Relaxed structures: PbO2

In PbO2, one O atom in 16 was replaced by C, Si or Br. All runs used one cell of 24 atoms, in which the atoms and the lattice relaxed.

PbO2 (P42/mnm), relaxed in WC (SIESTA):
{"group": "P4_2/mnm", "cell": {"a": 5.037, "c": 3.485}, "sites": [["O", "4g", 0.1915, 0.1915, 0.5], ["Pb", "2a", 0, 0, 0]]}

C substituting for O in PbO2 (P42/mnm), 1 in 16, relaxed in r2SCAN (our DFT code):
{"group": "Imm2", "cell": {"a": 7.106, "b": 13.685, "c": 7.127}, "sites": [["C", "2a", 0, 0, 0.3015], ["O", "2a", 0, 0, 0.6946], ["O", "2b", 0, 0.5, 0.3093], ["O", "2b", 0, 0.5, 0.6943], ["O", "4d", 0, 0.2491, 0.6936], ["O", "4d", 0, 0.2549, 0.3072], ["O", "8e", 0.191, 0.3759, 0.9954], ["O", "8e", 0.1942, 0.1273, 0.004], ["Pb", "2a", 0, 0, 0.9841], ["Pb", "2b", 0, 0.5, 0.0045], ["Pb", "4d", 0, 0.1299, 0.5018], ["Pb", "4d", 0, 0.2506, 0.0027], ["Pb", "4d", 0, 0.3757, 0.5018]]}

C substituting for O in PbO2 (P42/mnm), 1 in 16, relaxed in PBEsol (our DFT code):
{"group": "Imm2", "cell": {"a": 7.126, "b": 13.709, "c": 7.133}, "sites": [["C", "2a", 0, 0, 0.2994], ["O", "2a", 0, 0, 0.6923], ["O", "2b", 0, 0.5, 0.3104], ["O", "2b", 0, 0.5, 0.6946], ["O", "4d", 0, 0.2484, 0.6926], ["O", "4d", 0, 0.2554, 0.3071], ["O", "8e", 0.1908, 0.3758, 0.9953], ["O", "8e", 0.1936, 0.127, 0.0072], ["Pb", "2a", 0, 0, 0.9827], ["Pb", "2b", 0, 0.5, 0.0049], ["Pb", "4d", 0, 0.1296, 0.4984], ["Pb", "4d", 0, 0.2507, 0.0019], ["Pb", "4d", 0, 0.3757, 0.5029]]}

C substituting for O in PbO2 (P42/mnm), 1 in 16, relaxed in WC (SIESTA):
{"group": "Imm2", "cell": {"a": 7.171, "b": 13.981, "c": 7.192}, "sites": [["C", "2a", 0, 0, 0.7147], ["O", "2a", 0, 0, 0.3235], ["O", "2b", 0, 0.5, 0.3004], ["O", "2b", 0, 0.5, 0.6834], ["O", "4d", 0, 0.246, 0.3099], ["O", "4d", 0, 0.2584, 0.6936], ["O", "8e", 0.1902, 0.3756, 0.0044], ["O", "8e", 0.1912, 0.1255, 0.9791], ["Pb", "2a", 0, 0, 0.0323], ["Pb", "2b", 0, 0.5, 0.9893], ["Pb", "4d", 0, 0.1299, 0.5164], ["Pb", "4d", 0, 0.2507, 0.0011], ["Pb", "4d", 0, 0.3756, 0.4903]]}

Br substituting for O in PbO2 (P42/mnm), 1 in 16, relaxed in r2SCAN (our DFT code):
{"group": "Imm2", "cell": {"a": 7.015, "b": 13.913, "c": 7.392}, "sites": [["Br", "2a", 0, 0, 0.2867], ["O", "2a", 0, 0, 0.6612], ["O", "2b", 0, 0.5, 0.3059], ["O", "2b", 0, 0.5, 0.6943], ["O", "4d", 0, 0.2506, 0.3177], ["O", "4d", 0, 0.2668, 0.7078], ["O", "8e", 0.1907, 0.1257, 0.9726], ["O", "8e", 0.1942, 0.3724, 0.0191], ["Pb", "2a", 0, 0, 0.9384], ["Pb", "2b", 0, 0.5, 0.0007], ["Pb", "4d", 0, 0.1456, 0.5367], ["Pb", "4d", 0, 0.2494, 0.0155], ["Pb", "4d", 0, 0.3798, 0.4953]]}

Br substituting for O in PbO2 (P42/mnm), 1 in 16, relaxed in PBEsol (our DFT code):
{"group": "Imm2", "cell": {"a": 7.024, "b": 13.927, "c": 7.393}, "sites": [["Br", "2a", 0, 0, 0.2874], ["O", "2a", 0, 0, 0.66], ["O", "2b", 0, 0.5, 0.3065], ["O", "2b", 0, 0.5, 0.6946], ["O", "4d", 0, 0.2511, 0.318], ["O", "4d", 0, 0.2665, 0.7078], ["O", "8e", 0.1904, 0.1256, 0.973], ["O", "8e", 0.1937, 0.3726, 0.0185], ["Pb", "2a", 0, 0, 0.9383], ["Pb", "2b", 0, 0.5, 0.0011], ["Pb", "4d", 0, 0.1455, 0.5358], ["Pb", "4d", 0, 0.2494, 0.0154], ["Pb", "4d", 0, 0.3799, 0.4961]]}

Br substituting for O in PbO2 (P42/mnm), 1 in 16, relaxed in WC (SIESTA):
{"group": "Imm2", "cell": {"a": 7.062, "b": 14.197, "c": 7.433}, "sites": [["Br", "2a", 0, 0, 0.2903], ["O", "2a", 0, 0, 0.6577], ["O", "2b", 0, 0.5, 0.3069], ["O", "2b", 0, 0.5, 0.6929], ["O", "4d", 0, 0.2502, 0.3216], ["O", "4d", 0, 0.2694, 0.7102], ["O", "8e", 0.1892, 0.1265, 0.9615], ["O", "8e", 0.1928, 0.3727, 0.0218], ["Pb", "2a", 0, 0, 0.9394], ["Pb", "2b", 0, 0.5, 0.9995], ["Pb", "4d", 0, 0.1465, 0.5441], ["Pb", "4d", 0, 0.2492, 0.0193], ["Pb", "4d", 0, 0.38, 0.4949]]}
